Relaxed structures from a DFT study of Zn on Mg's site in MgF2 (P42/mnm)

They can include metastable forms and reference structures, such as a clean host or a free molecule. Learned potentials proposed many of the starting structures, and made any amorphous part.

A periodic cell (F128Mg63Zn, charge -1, atomic moments summing to 0.6 μB), relaxed in r2SCAN:
192
Lattice="-9.2388 -9.2388 0 9.2388 -9.2388 0 0 -9.2388 12.1788" pbc="T T T"
F -1.415 -15.238 -0.001
F -3.215 -12.46 -0.001
F 1.4 -12.454 -0.001
F -5.986 -10.664 -0.001
F 7.706 -10.736 0
F -1.395 -10.638 -0.001
F 3.213 -10.641 -0.001
Mg 0.001 -9.24 -0.001
Mg 4.631 -9.249 -0.001
F -3.216 -7.836 -0.001
F 1.396 -7.843 -0.001
F -5.978 -5.987 -0.001
F -1.4 -6.021 -0.001
F 3.222 -6.025 -0.001
Mg -4.618 -4.621 -0.001
Mg -0.007 -4.605 0
Mg 4.628 -4.629 -0.001
F -3.253 -3.26 -0.001
F 1.425 -3.248 -0.001
Mg -2.322 -16.158 1.532
Mg 2.323 -16.153 1.539
F -3.717 -14.763 1.529
F 0.925 -14.734 1.545
F -5.511 -12.968 1.521
F -0.904 -12.937 1.517
F 3.706 -12.947 1.531
Mg -6.901 -11.574 1.536
Mg 6.912 -11.562 1.54
Mg -2.308 -11.549 1.518
Mg 2.309 -11.55 1.523
F 5.494 -10.165 1.544
F -3.691 -10.14 1.516
F 0.909 -10.149 1.519
F -5.504 -8.321 1.541
F -0.909 -8.33 1.519
F 3.695 -8.336 1.519
Mg -2.308 -6.928 1.523
Mg 2.31 -6.931 1.518
F -3.705 -5.533 1.532
F 0.903 -5.545 1.517
F -0.918 -3.733 1.543
F -0.984 -17.499 1.749
F -8.23 -10.245 1.815
Mg 4.62 -13.86 3.045
Mg -0.006 -13.85 3.049
F -3.218 -12.455 3.046
F -1.398 -10.638 3.041
Mg -4.608 -9.244 3.047
Mg 0.001 -9.24 3.037
Mg 4.609 -9.235 3.049
F -3.209 -7.841 3.048
F 1.398 -7.841 3.041
F -1.395 -6.029 3.049
F 3.216 -6.023 3.046
Mg 0.007 -4.629 3.048
Mg -0.004 -18.475 3.084
F 1.411 -17.054 3.081
F -3.288 -17.035 3.073
F -1.444 -15.192 3.073
F 3.232 -15.248 3.064
Mg -4.619 -13.86 3.055
F -7.781 -12.543 3.078
F 1.396 -12.45 3.05
F 6.008 -12.471 3.064
F -5.934 -10.696 3.078
F 7.816 -10.652 3.082
F 3.211 -10.637 3.05
F 0.916 -19.394 4.624
F -0.918 -17.563 4.62
F 3.717 -17.569 4.57
Mg -2.313 -16.166 4.566
Mg 2.311 -16.167 4.575
F -3.714 -14.763 4.582
F 0.912 -14.76 4.573
F 5.533 -14.771 4.565
F -5.52 -12.957 4.586
F 8.332 -12.954 4.571
F -0.902 -12.932 4.576
F 3.71 -12.948 4.566
Mg -6.925 -11.552 4.564
Mg 2.31 -11.55 4.57
Mg 6.928 -11.552 4.575
Mg -2.309 -11.548 4.564
F 0.911 -10.15 4.553
F 5.521 -10.152 4.574
F -3.688 -10.137 4.576
F -0.909 -8.329 4.553
F 3.693 -8.338 4.575
Mg -2.308 -6.93 4.569
Mg 2.309 -6.932 4.564
F 0.9 -5.551 4.577
F -1.4 -19.88 6.1
Mg 0 -18.479 6.109
F -3.226 -17.073 6.093
F 1.401 -17.078 6.1
F 6.013 -17.074 6.085
F -6.017 -15.259 6.085
F -1.404 -15.251 6.092
F 3.222 -15.259 6.092
F 7.836 -15.251 6.085
Mg -4.618 -13.86 6.097
Mg 0.001 -13.858 6.09
Mg 4.622 -13.861 6.08
F -7.833 -12.466 6.093
F -3.219 -12.46 6.085
F 1.407 -12.467 6.086
F 6.022 -12.462 6.092
F -6.012 -10.644 6.093
F -1.4 -10.639 6.077
F 3.228 -10.645 6.086
Mg -4.619 -9.239 6.088
Mg 0.002 -9.241 6.069
Mg 4.62 -9.239 6.089
F 1.403 -7.84 6.077
Mg 0.002 -4.62 6.088
F -0.902 -22.172 7.602
Mg -2.307 -20.787 7.614
Mg 2.31 -20.787 7.608
F -3.687 -19.377 7.601
F 0.91 -19.389 7.625
F -5.521 -17.57 7.607
F -0.91 -17.567 7.624
F 3.693 -17.576 7.602
Mg -6.925 -16.167 7.601
Mg -2.308 -16.167 7.608
Mg 2.309 -16.169 7.613
Mg 6.927 -16.166 7.612
F -8.326 -14.762 7.604
F -3.708 -14.77 7.612
F 0.899 -14.789 7.602
F 5.526 -14.765 7.594
F -0.908 -12.954 7.607
F 3.72 -12.959 7.592
F -5.531 -12.948 7.611
Mg 2.316 -11.553 7.614
Mg -2.31 -11.55 7.602
F -3.718 -10.15 7.604
F 0.919 -10.155 7.554
F -0.915 -8.322 7.557
Mg -0.004 -23.09 9.128
F -3.216 -21.695 9.131
F 1.396 -21.689 9.127
F -1.397 -19.877 9.137
F 3.21 -19.875 9.128
Mg -4.607 -18.484 9.13
Mg 0 -18.478 9.14
Mg 4.609 -18.473 9.129
F -7.826 -17.054 9.095
F -3.209 -17.08 9.129
F 1.398 -17.079 9.136
F 5.952 -17.035 9.103
F -1.396 -15.266 9.129
F 3.218 -15.262 9.131
F -6.008 -15.247 9.113
F 7.796 -15.192 9.103
Mg -4.62 -13.857 9.133
Mg 0.007 -13.867 9.131
Mg 4.622 -13.861 9.122
F -3.231 -12.469 9.113
F 1.458 -12.543 9.101
F -1.423 -10.65 9.096
F 3.307 -10.697 9.101
Mg -0.002 -9.236 9.093
F 8.257 -17.497 10.428
F 1.011 -10.245 10.363
F 0.926 -23.973 10.631
F 3.706 -22.184 10.647
F 5.494 -19.403 10.633
F -5.504 -17.56 10.636
Mg -6.915 -16.152 10.637
Mg 6.918 -16.158 10.645
F -3.705 -14.771 10.645
F 5.524 -14.762 10.648
F -0.918 -12.971 10.636
Mg -2.327 -11.561 10.638
Mg 2.339 -11.575 10.642
F -0.903 -22.176 10.659
Mg -2.307 -20.789 10.659
Mg 2.308 -20.789 10.654
F -3.69 -19.38 10.66
F 0.909 -19.387 10.657
F -0.909 -17.567 10.659
F 3.695 -17.575 10.659
Mg -2.309 -16.166 10.655
Mg 2.31 -16.169 10.659
F 0.904 -14.783 10.662
F 3.729 -12.967 10.655
F 1.497 -26.184 12.177
Mg 0.009 -23.113 12.177
Mg -4.63 -18.47 12.177
F 5.995 -17.064 12.177
Zn 0.047 -9.286 12.177

A periodic cell (F128Mg63Zn, charge -2), relaxed in r2SCAN:
192
Lattice="-9.2388 -9.2388 0 9.2388 -9.2388 0 0 -9.2388 12.1788" pbc="T T T"
F -1.417 -15.221 0.005
Mg -4.603 -13.868 0
F 7.75 -10.676 0.001
Mg -0.001 -9.239 0.002
F 5.991 -7.819 0.007
F 3.224 -6.035 -0.001
Mg -4.605 -4.606 -0.001
Zn -8.551 -9.571 0.294
Mg -2.301 -16.175 1.536
Mg 2.266 -16.187 1.507
F -3.715 -14.769 1.536
F -5.484 -12.937 1.491
F -0.895 -12.926 1.509
F 3.705 -12.942 1.526
Mg -6.993 -11.551 1.52
Mg -2.314 -11.557 1.517
Mg 2.312 -11.548 1.517
Mg 6.963 -11.515 1.53
F 0.903 -10.154 1.522
F 5.467 -10.181 1.524
F -3.671 -10.127 1.525
F -5.506 -8.31 1.51
F -0.912 -8.331 1.522
F 3.693 -8.348 1.516
Mg -2.312 -6.925 1.523
Mg 2.316 -6.94 1.521
F 0.859 -5.622 1.487
F -3.708 -5.535 1.526
F -0.918 -3.758 1.538
F 0.934 -14.704 1.568
F -0.975 -17.485 1.776
F -8.523 -11.052 2.6
Mg -0.002 -18.555 3.047
F 3.215 -15.263 3.044
Mg 4.612 -13.867 3.034
F -3.207 -12.464 3.042
F 6.015 -12.487 3.049
F -5.965 -10.675 3.035
F -1.396 -10.644 3.044
F 3.201 -10.634 3.05
Mg -4.63 -9.243 3.034
Mg -0.006 -9.244 3.046
Mg 4.622 -9.246 3.049
F 1.401 -7.863 3.041
F -3.218 -7.841 3.046
F -1.401 -6.022 3.049
Mg 0.058 -4.634 3.04
F 1.422 -17.101 3.079
F -3.291 -17.043 3.077
F -1.45 -15.176 3.077
Mg -4.666 -13.833 3.052
Mg -0.014 -13.84 3.051
F 1.393 -12.439 3.054
F 7.611 -10.521 3.116
F 3.236 -6.065 3.051
F -7.453 -12.99 3.158
F 8.361 -12.922 4.542
Mg -6.998 -11.568 4.48
F 3.72 -17.561 4.568
F -0.916 -17.545 4.615
Mg -2.315 -16.167 4.554
Mg 2.294 -16.181 4.565
F -3.722 -14.766 4.579
F 0.906 -14.759 4.57
F 5.52 -14.777 4.562
F -5.433 -12.879 4.626
F -0.898 -12.922 4.585
F 3.709 -12.948 4.564
Mg -2.321 -11.552 4.567
Mg 2.31 -11.547 4.576
Mg 6.904 -11.55 4.574
F 0.904 -10.154 4.565
F 5.46 -10.18 4.605
F -3.693 -10.138 4.56
F -0.909 -8.33 4.567
F 3.684 -8.344 4.578
Mg -2.309 -6.929 4.567
Mg 2.301 -6.937 4.565
F 0.821 -5.649 4.614
F 0.973 -19.307 4.765
F -1.425 -19.861 6.103
Mg -0.026 -18.435 6.125
F -3.236 -17.07 6.094
F 1.382 -17.032 6.123
F 3.218 -15.258 6.083
F -6.025 -15.246 6.08
F -1.415 -15.247 6.098
F 7.804 -15.236 6.092
Mg -0.001 -13.863 6.093
Mg 4.617 -13.865 6.08
Mg -4.612 -13.845 6.095
F -7.836 -12.48 6.07
F -3.188 -12.467 6.107
F 1.408 -12.474 6.09
F 6.024 -12.474 6.093
F -6.008 -10.653 6.067
F -1.406 -10.632 6.079
F 3.208 -10.643 6.103
Mg -4.628 -9.253 6.077
Mg 0.002 -9.243 6.093
Mg 4.601 -9.234 6.098
F 1.416 -7.86 6.09
F -3.224 -7.844 6.085
Mg -0.011 -4.618 6.074
F -0.91 -22.163 7.588
Mg -2.315 -20.777 7.609
Mg 2.308 -20.77 7.568
F -3.7 -19.373 7.607
F 0.901 -19.371 7.632
F -5.53 -17.56 7.614
F -0.929 -17.553 7.649
F 3.697 -17.573 7.597
Mg -6.935 -16.153 7.597
Mg -2.325 -16.16 7.61
Mg 2.314 -16.162 7.614
Mg 6.928 -16.173 7.618
F -8.34 -14.755 7.596
F -3.709 -14.758 7.613
F 0.897 -14.787 7.608
F 5.523 -14.779 7.592
F 3.723 -12.963 7.594
F -5.524 -12.934 7.616
F -0.898 -12.946 7.614
Mg 2.304 -11.557 7.628
Mg -2.303 -11.542 7.614
F -3.718 -10.151 7.598
F 0.904 -10.162 7.577
F -0.908 -8.313 7.576
Mg -0.014 -23.067 9.112
F -3.207 -21.701 9.125
F 1.389 -21.662 9.098
F -1.392 -19.877 9.131
F 3.209 -19.869 9.115
Mg -4.627 -18.481 9.136
Mg 0.001 -18.474 9.146
Mg 4.618 -18.475 9.123
F -3.235 -17.069 9.13
F 1.403 -17.082 9.137
F -7.819 -17.043 9.095
F 5.975 -17.05 9.111
F -1.409 -15.259 9.13
F 3.227 -15.271 9.129
F -5.992 -15.237 9.099
F 7.808 -15.201 9.107
Mg 0.006 -13.87 9.135
Mg 4.642 -13.88 9.122
Mg -4.608 -13.834 9.133
F 1.473 -12.572 9.102
F -3.209 -12.454 9.136
F 3.314 -10.708 9.1
F -1.423 -10.632 9.095
Mg -0.009 -9.214 9.15
F 1.014 -10.289 10.322
F 8.287 -17.516 10.494
F 0.957 -23.896 10.586
F 3.708 -22.178 10.645
Mg 2.307 -20.789 10.64
F -3.66 -19.354 10.637
F 5.498 -19.396 10.631
Mg -6.921 -16.112 10.62
F -3.707 -14.764 10.641
F 0.884 -14.818 10.649
F -0.905 -12.964 10.638
F 3.739 -13.006 10.627
F -0.9 -22.164 10.655
Mg -2.305 -20.786 10.653
F 0.904 -19.39 10.659
F -5.538 -17.568 10.651
F -0.914 -17.566 10.66
F 3.701 -17.575 10.651
Mg -2.323 -16.169 10.652
Mg 2.316 -16.172 10.659
Mg 6.961 -16.193 10.666
F 5.548 -14.784 10.651
Mg 2.353 -11.603 10.65
Mg -2.28 -11.511 10.667
F 1.317 -25.961 12.099
F -5.829 -20.034 12.123
Mg 0.024 -23.129 12.172
F -3.198 -21.703 12.164
F 1.399 -21.688 12.173
F -1.397 -19.87 12.177
F 3.206 -19.872 12.165
Mg -4.629 -18.497 12.174
Mg 4.638 -18.485 12.174
F -3.221 -17.084 12.174
F 1.41 -17.103 12.171
F -1.417 -15.265 12.167
F -5.962 -15.23 12.173
Mg -0.013 -13.864 12.176
F 1.472 -12.592 12.154
F -3.227 -12.479 12.176

A periodic cell (F52Mg25Zn), relaxed in HSE06:
78
Lattice="9.2388 0 -3.0447 0 4.6194 -9.1341 4.6194 9.2388 0" pbc="T T T"
Mg 6.921 6.937 -10.654
F 10.155 8.329 -10.653
F 8.334 10.141 -10.654
F 10.151 12.948 -10.654
F 8.315 5.541 -10.615
Mg 11.543 11.541 -10.647
Mg 4.621 4.621 -9.134
Mg 9.242 4.617 -9.123
F 1.42 6.042 -9.135
F 6.012 6.027 -9.132
F 10.642 6.022 -9.132
F 3.227 7.843 -9.134
F 7.835 7.844 -9.132
Mg 4.622 9.244 -9.135
Mg 9.242 9.233 -9.132
F 6.021 10.641 -9.135
F 10.636 10.636 -9.128
F 7.844 12.457 -9.135
F 12.459 12.455 -9.131
F 0.928 3.698 -7.573
F 5.531 3.712 -7.614
F 3.71 5.529 -7.611
F 8.329 5.53 -7.607
Mg 2.32 6.936 -7.605
Mg 6.93 6.93 -7.611
F 5.532 8.332 -7.613
F 10.151 8.326 -7.609
F 3.71 10.147 -7.61
F 8.332 10.142 -7.612
F 12.949 10.15 -7.616
Mg 6.941 11.542 -7.612
Mg 11.548 11.549 -7.609
F 3.23 3.213 -6.088
F 7.834 3.224 -6.089
Mg 4.622 4.62 -6.091
Mg 9.238 4.617 -6.088
F 6.021 6.02 -6.09
F 10.638 6.015 -6.093
F 3.225 7.842 -6.086
F 7.844 7.836 -6.089
Mg 4.625 9.241 -6.09
Mg 9.242 9.237 -6.088
F 6.028 10.634 -6.089
F 10.632 10.644 -6.09
Mg 2.314 2.308 -4.568
Mg 6.92 2.317 -4.567
F 0.913 3.707 -4.562
F 5.53 3.716 -4.565
F 10.154 3.712 -4.568
F 3.712 5.531 -4.569
F 8.331 5.524 -4.565
Mg 2.312 6.929 -4.567
Mg 6.934 6.927 -4.567
Mg 11.542 6.922 -4.574
F 5.535 8.328 -4.572
F 10.151 8.328 -4.568
F 8.332 10.145 -4.565
F 12.933 10.158 -4.607
Mg 4.623 9.238 -3.055
F 1.404 1.401 -3.046
F 6.021 1.4 -3.043
F 3.227 3.222 -3.05
F 7.843 3.214 -3.044
Mg 4.62 4.627 -3.046
Mg 9.242 4.613 -3.044
F 6.027 6.015 -3.045
F 10.638 6.014 -3.043
F 3.222 7.835 -3.047
F 7.851 7.83 -3.046
F 12.442 7.817 -3.043
Mg 9.242 9.236 -3.044
F 5.546 8.317 -1.561
F 3.713 0.91 -1.523
Mg 2.321 2.317 -1.531
F 5.529 3.716 -1.525
F 3.707 5.53 -1.524
Mg 6.941 6.921 -1.523
Zn 0 0.001 0.001

A periodic cell (F52Mg25Zn, charge -1, net moment 1 μB), relaxed in HSE06:
78
Lattice="9.2388 0 -3.0447 0 4.6194 -9.1341 4.6194 9.2388 0" pbc="T T T"
F 8.339 10.121 -10.66
Mg 11.525 11.527 -10.65
Mg 6.911 6.934 -10.649
F 10.158 8.336 -10.636
F 10.131 12.94 -10.634
F 8.249 5.603 -10.429
Mg 4.597 4.633 -9.138
Mg 9.233 4.622 -9.11
F 10.655 6.041 -9.115
F 5.954 6.063 -9.113
F 1.514 6.162 -9.144
F 3.274 7.884 -9.143
F 7.798 7.888 -9.114
Mg 9.237 9.225 -9.134
Mg 4.633 9.274 -9.143
F 6.049 10.632 -9.142
F 10.625 10.628 -9.127
F 7.86 12.44 -9.137
F 12.433 12.442 -9.114
Zn 4.663 13.817 -9.141
F 12.952 10.148 -7.658
F 5.527 3.721 -7.631
F 3.716 5.528 -7.591
F 8.329 5.542 -7.582
Mg 2.334 6.95 -7.609
Mg 6.923 6.928 -7.619
F 5.536 8.339 -7.619
F 10.147 8.325 -7.612
F 3.714 10.145 -7.604
F 8.337 10.133 -7.619
Mg 6.959 11.532 -7.604
Mg 11.544 11.546 -7.613
F 1.011 3.615 -7.327
F 3.302 3.166 -6.066
F 7.793 3.27 -6.116
Mg 4.634 4.611 -6.095
Mg 9.234 4.613 -6.088
F 6.026 6.017 -6.094
F 10.636 6.01 -6.105
F 3.235 7.845 -6.089
F 7.841 7.834 -6.099
Mg 4.636 9.24 -6.106
Mg 9.234 9.239 -6.093
F 6.086 10.569 -6.071
F 10.58 10.675 -6.121
F 12.876 10.218 -4.811
Mg 2.323 2.309 -4.577
Mg 6.92 2.309 -4.585
F 5.538 3.712 -4.574
F 10.161 3.718 -4.593
F 3.723 5.525 -4.577
F 8.332 5.511 -4.577
Mg 2.316 6.926 -4.576
Mg 6.943 6.924 -4.572
Mg 11.532 6.905 -4.581
F 5.534 8.308 -4.613
F 10.146 8.321 -4.604
F 8.342 10.132 -4.556
F 0.917 3.709 -4.533
F 1.426 1.416 -3.078
F 6.011 1.406 -3.052
F 3.248 3.226 -3.064
Mg 4.638 4.622 -3.057
Mg 9.237 4.575 -3.052
F 6.083 5.949 -3.081
F 10.598 5.963 -3.05
F 3.205 7.817 -3.078
F 7.926 7.778 -3.082
Mg 4.626 9.238 -3.083
Mg 9.271 9.216 -3.053
F 7.826 3.214 -3.05
F 12.318 7.732 -3.048
F 5.637 8.23 -1.816
F 3.728 0.909 -1.553
F 3.718 5.524 -1.554
Mg 2.34 2.328 -1.545
F 5.534 3.724 -1.53
Mg 6.968 6.907 -1.546

A periodic cell (F52Mg25Zn, charge -2), relaxed in HSE06:
78
Lattice="9.2388 0 -3.0447 0 4.6194 -9.1341 4.6194 9.2388 0" pbc="T T T"
Mg 6.929 6.899 -10.659
F 8.352 10.117 -10.674
Mg 11.504 11.574 -10.658
F 10.146 8.342 -10.647
F 8.253 5.571 -10.466
F 10.065 12.934 -10.532
Mg 4.627 9.243 -9.156
F 6.197 10.418 -9.162
Mg 4.551 4.664 -9.114
Mg 9.239 4.678 -9.12
F 1.456 6.086 -9.147
F 5.936 6.072 -9.113
F 10.554 6.197 -9.054
F 3.246 7.847 -9.145
F 7.804 7.863 -9.111
Mg 9.223 9.231 -9.137
F 10.626 10.639 -9.133
F 7.899 12.409 -9.121
F 12.484 12.432 -9.123
Zn 4.843 13.076 -9.125
F 12.913 10.139 -7.665
F 5.562 3.763 -7.633
F 3.706 5.531 -7.553
F 8.29 5.536 -7.571
Mg 2.257 6.896 -7.621
Mg 6.899 6.93 -7.614
Mg 11.556 6.973 -7.605
F 5.493 8.317 -7.612
F 10.16 8.392 -7.593
F 8.318 10.146 -7.631
F 3.691 10.164 -7.644
Mg 6.912 11.564 -7.63
Mg 11.539 11.561 -7.62
F 1.425 3.893 -7.012
F 7.81 3.248 -6.116
Mg 4.646 4.588 -6.076
Mg 9.232 4.62 -6.084
F 6.012 6.02 -6.075
F 10.633 6.034 -6.099
F 3.211 7.851 -6.113
F 7.807 7.851 -6.118
Mg 4.6 9.255 -6.127
Mg 9.176 9.299 -6.104
F 6.032 10.62 -6.099
F 10.574 10.701 -6.114
F 3.48 3.027 -6.017
F 12.894 10.186 -4.771
F 5.515 8.329 -4.67
F 10.081 8.323 -4.72
Mg 2.324 2.35 -4.598
Mg 6.954 2.278 -4.572
F 10.149 3.72 -4.582
F 3.692 5.508 -4.582
F 8.3 5.485 -4.593
Mg 6.936 6.953 -4.555
Mg 11.513 6.952 -4.58
F 5.586 3.734 -4.543
F 0.922 3.762 -4.506
F 8.28 10.088 -4.509
F 5.994 1.405 -3.061
F 1.341 1.54 -3.135
Mg 9.23 4.583 -3.057
F 10.627 5.932 -3.063
F 6.044 5.977 -3.066
F 8.088 7.641 -3.121
F 3.259 7.813 -3.066
F 11.862 8.033 -3.054
Mg 9.322 9.159 -3.052
Mg 4.633 9.289 -3.078
F 3.236 3.226 -3.044
F 7.831 3.208 -3.041
Mg 4.625 4.616 -3.049
F 5.996 8.442 -2.113
F 3.717 0.9 -1.571
Mg 2.278 2.267 -1.537
F 5.513 3.681 -1.55
F 3.706 5.542 -1.537
Mg 6.968 6.922 -1.532

A periodic cell (F52Mg25Zn, charge +1, net moment 1 μB), relaxed in HSE06:
78
Lattice="9.2388 0 -3.0447 0 4.6194 -9.1341 4.6194 9.2388 0" pbc="T T T"
F 8.371 5.488 -10.737
Mg 6.877 6.985 -10.678
F 10.171 8.313 -10.669
F 8.365 10.121 -10.652
F 10.163 12.947 -10.669
Mg 11.526 11.522 -10.601
F 6.054 6.006 -9.167
F 7.861 7.793 -9.167
Zn 0.003 4.619 -9.134
Mg 4.634 4.615 -9.136
Mg 9.288 4.57 -9.081
F 1.344 5.961 -9.135
F 10.63 6.015 -9.144
F 3.183 7.803 -9.138
Mg 4.605 9.241 -9.132
Mg 9.257 9.204 -9.123
F 6.016 10.645 -9.138
F 10.63 10.629 -9.112
F 7.841 12.456 -9.14
F 12.455 12.476 -9.142
F 0.929 3.694 -7.588
F 5.531 3.72 -7.614
F 3.706 5.534 -7.629
F 8.339 5.513 -7.623
Mg 2.347 6.946 -7.562
Mg 6.939 6.92 -7.613
F 5.524 8.317 -7.634
F 10.157 8.314 -7.601
F 8.331 10.119 -7.621
F 3.704 10.156 -7.622
F 12.944 10.172 -7.646
Mg 6.96 11.525 -7.609
Mg 11.538 11.559 -7.601
F 3.23 3.215 -6.094
F 7.832 3.224 -6.082
Mg 4.62 4.625 -6.092
Mg 9.226 4.614 -6.075
F 6.021 6.026 -6.09
F 10.631 6.006 -6.107
F 7.842 7.832 -6.088
F 3.232 7.851 -6.071
Mg 4.637 9.243 -6.103
Mg 9.244 9.232 -6.086
F 6.032 10.633 -6.096
F 10.634 10.643 -6.084
Mg 2.325 2.299 -4.577
Mg 6.904 2.332 -4.569
F 5.533 3.739 -4.556
F 10.16 3.702 -4.556
F 3.707 5.544 -4.577
Mg 2.313 6.929 -4.566
Mg 6.924 6.937 -4.565
Mg 11.517 6.912 -4.616
F 5.524 8.344 -4.555
F 8.333 10.138 -4.564
F 12.935 10.164 -4.59
F 0.919 3.685 -4.532
F 8.34 5.541 -4.544
F 10.158 8.324 -4.549
F 3.233 3.229 -3.066
Mg 4.607 4.654 -3.055
Mg 4.576 9.288 -3.097
F 1.409 1.382 -3.036
F 6.023 1.401 -3.038
F 7.848 3.212 -3.04
Mg 9.259 4.617 -3.046
F 6.003 6.065 -3.011
F 10.68 6.054 -3.04
F 3.234 7.843 -3.033
F 7.81 7.852 -3.011
F 12.52 7.897 -3.042
Mg 9.23 9.243 -3.042
Mg 2.338 2.335 -1.577
F 3.701 0.912 -1.509
F 5.498 3.737 -1.526
F 3.693 5.545 -1.509
Mg 6.987 6.873 -1.5
F 5.492 8.37 -1.441

A periodic cell (F52Mg25Zn), relaxed in DD-RSH-CAM:
78
Lattice="9.2388 0 -3.0447 0 4.6194 -9.1341 4.6194 9.2388 0" pbc="T T T"
Mg 6.921 6.937 -10.654
F 10.148 8.336 -10.653
F 8.34 10.135 -10.654
F 10.145 12.954 -10.654
F 8.321 5.534 -10.615
Mg 11.543 11.541 -10.647
Mg 4.621 4.621 -9.134
Mg 9.242 4.617 -9.123
F 1.426 6.048 -9.135
F 6.018 6.034 -9.132
F 10.648 6.028 -9.132
F 3.22 7.837 -9.134
F 7.829 7.838 -9.132
Mg 4.622 9.244 -9.135
Mg 9.242 9.233 -9.132
F 6.028 10.647 -9.135
F 10.643 10.643 -9.128
F 12.453 12.448 -9.131
F 7.838 12.45 -9.135
F 0.922 3.704 -7.573
F 5.525 3.718 -7.614
F 3.717 5.523 -7.611
F 8.335 5.524 -7.607
Mg 2.32 6.936 -7.605
Mg 6.93 6.93 -7.611
F 5.525 8.338 -7.613
F 10.144 8.332 -7.609
F 3.716 10.141 -7.61
F 8.339 10.136 -7.612
F 12.956 10.143 -7.616
Mg 6.941 11.542 -7.612
Mg 11.548 11.549 -7.609
F 3.224 3.207 -6.088
F 7.828 3.217 -6.089
Mg 4.622 4.62 -6.091
Mg 9.238 4.617 -6.088
F 6.027 6.026 -6.09
F 10.644 6.021 -6.093
F 3.219 7.836 -6.086
F 7.837 7.83 -6.089
Mg 4.625 9.241 -6.09
Mg 9.242 9.237 -6.088
F 6.035 10.64 -6.089
F 10.638 10.65 -6.09
Mg 2.314 2.308 -4.568
Mg 6.92 2.317 -4.567
F 0.906 3.713 -4.561
F 5.524 3.722 -4.565
F 10.148 3.718 -4.568
F 3.718 5.525 -4.569
F 8.338 5.518 -4.565
Mg 2.312 6.929 -4.567
Mg 6.934 6.927 -4.567
Mg 11.542 6.922 -4.574
F 5.529 8.334 -4.572
F 10.145 8.335 -4.567
F 8.339 10.139 -4.565
F 12.94 10.152 -4.607
Mg 4.623 9.238 -3.055
F 1.411 1.407 -3.046
F 6.028 1.406 -3.043
F 3.221 3.216 -3.05
F 7.837 3.207 -3.044
Mg 4.62 4.627 -3.046
Mg 9.242 4.613 -3.044
F 6.033 6.021 -3.045
F 10.644 6.02 -3.043
F 3.215 7.828 -3.047
F 7.845 7.824 -3.046
F 12.435 7.811 -3.043
Mg 9.242 9.236 -3.044
F 5.54 8.323 -1.561
F 3.719 0.904 -1.523
Mg 2.321 2.317 -1.531
F 5.523 3.722 -1.525
F 3.713 5.523 -1.524
Mg 6.941 6.921 -1.523
Zn 0 0.001 0.001

A periodic cell (F52Mg25Zn, charge -1, net moment 1 μB), relaxed in DD-RSH-CAM:
78
Lattice="9.2388 0 -3.0447 0 4.6194 -9.1341 4.6194 9.2388 0" pbc="T T T"
F 8.339 10.115 -10.659
Mg 11.518 11.521 -10.65
Mg 6.913 6.932 -10.642
F 10.15 8.344 -10.633
F 10.12 12.944 -10.636
F 8.246 5.607 -10.394
Mg 4.598 4.631 -9.137
Mg 9.234 4.621 -9.096
F 5.962 6.065 -9.108
F 10.665 6.051 -9.112
F 1.544 6.194 -9.144
F 3.279 7.888 -9.142
F 7.794 7.881 -9.109
Mg 9.233 9.227 -9.133
Mg 4.639 9.275 -9.144
F 6.06 10.635 -9.142
F 10.627 10.631 -9.127
F 7.856 12.431 -9.137
F 12.422 12.432 -9.113
Zn 4.662 13.818 -9.142
F 12.956 10.142 -7.666
F 5.518 3.725 -7.628
F 3.728 5.526 -7.591
F 8.333 5.535 -7.573
Mg 6.923 6.929 -7.617
Mg 2.34 6.957 -7.608
F 5.534 8.347 -7.619
F 10.139 8.332 -7.614
F 3.72 10.136 -7.606
F 8.341 10.129 -7.616
Mg 6.957 11.535 -7.597
Mg 11.541 11.545 -7.615
F 1.017 3.61 -7.285
F 3.297 3.164 -6.061
F 7.789 3.262 -6.12
Mg 4.634 4.611 -6.094
Mg 9.232 4.612 -6.084
F 6.031 6.021 -6.095
F 10.64 6.015 -6.106
F 3.231 7.842 -6.087
F 7.835 7.829 -6.099
Mg 4.638 9.241 -6.11
Mg 9.234 9.239 -6.094
F 6.091 10.577 -6.066
F 10.586 10.677 -6.126
F 12.872 10.222 -4.845
Mg 2.326 2.309 -4.575
Mg 6.92 2.307 -4.591
F 5.533 3.716 -4.576
F 10.153 3.725 -4.59
F 3.73 5.519 -4.576
F 8.335 5.503 -4.577
Mg 2.315 6.926 -4.576
Mg 6.943 6.923 -4.575
Mg 11.526 6.899 -4.581
F 5.53 8.315 -4.623
F 10.135 8.324 -4.605
F 8.351 10.127 -4.559
F 0.912 3.714 -4.522
F 1.437 1.426 -3.079
F 6.018 1.413 -3.052
F 3.246 3.223 -3.064
F 7.817 3.207 -3.05
Mg 4.642 4.621 -3.058
F 6.086 5.955 -3.088
F 10.593 5.958 -3.051
F 3.194 7.807 -3.081
F 7.918 7.776 -3.088
Mg 4.626 9.238 -3.096
Mg 9.269 9.218 -3.054
Mg 9.231 4.574 -3.05
F 12.287 7.704 -3.049
F 5.642 8.225 -1.858
F 3.741 0.907 -1.551
F 3.725 5.515 -1.557
Mg 6.965 6.91 -1.553
Mg 2.346 2.335 -1.545
F 5.534 3.729 -1.532
